Trigonal TiNb3Co7Al from first principles

This crystal was built from TiNb3Co7Cu (R3m; itself made from NbCo2 by substitution) by replacing Cu by Al.

The geometry is from PBEsol (VASP, 500 eV cutoff) under symmetry constraints. Single-point runs followed with r2SCAN (VASP). Values from the machine-learned potential PET-OMat-S follow a separate relaxation.

Computing times, on virtual CPUs of a shared Intel Xeon server
Method | k-points | One run
PBEsol (VASP) | 7×7×7 | not given
r2SCAN (VASP) | 7×7×7 | not given
PET-OMat-S | n/a | under 1 s on 1 CPU
PBEsol+DMFT (w2dynamics) | 8×8×8 | 19 min on 16 CPUs
One run is the wall time to compute the 12-atom cell from scratch, at fixed geometry with those k-points, plus any analysis of its bands, orbitals and charges, which differs between methods. DMFT's k-points and times are for primitive cells, which can have fewer atoms, and one run covers its bands and all the iterations of its loop.

The density of states is a broadened average over interpolated bands, and can be 20% or more from the value at the Fermi level itself. The spins were started parallel, and another order may lie lower.

The crystal is trigonal (R3m). Its primitive cell in POSCAR format:
TiNb3Co7Al
1.0
-2.3814 0 4.1248
-4.7629 0 0
2.3814 -7.5874 -1.3749
Ti Co Al Nb
1 7 1 3
Direct
0.5063 0.5063 0.5189
0.9422 0.9422 0.3142
0.4298 0.9422 0.3142
0.9422 0.4298 0.3142
0.4333 0.4333 0.8103
0.9436 0.4333 0.8103
0.4333 0.9436 0.8103
0.187 0.187 0.5611
0.6874 0.6874 0.0622
0.9949 0.9949 0.9848
0.3803 0.3803 0.1408
0.8696 0.8696 0.6087

Property | PBEsol | PET-OMat-S | r2SCAN
Formation energy (eV/atom) | −0.289 | −0.265 | n/a
Spin moment per atom (μB) | 0.09 | n/a | 0.76
Volume per atom (Å³) | 12.42 | 12.92 | n/a
Bulk modulus (GPa) | n/a | 189 | n/a
Density of states within 0.4 eV of E_F (states/eV per atom) | 1.35 | n/a | 1.18

It has no band gap in PBEsol, and the states at the Fermi level are mainly Co d. Dynamical mean-field theory (PBEsol+DMFT in w2dynamics; U = 7.3 eV and J = 0.88 eV on Co d; U = 3 eV and J = 0.48 eV on Nb d; U = 3.7 eV and J = 0.57 eV on Ti d) describes the paramagnet at 600 K. Such results depend on U and J. The paramagnet is a Fermi liquid. It has a mass enhancement of 1.4 and no large unscreened d moment.

At 0 K, PET-OMat-S finds no imaginary vibration in a supercell of 48 atoms.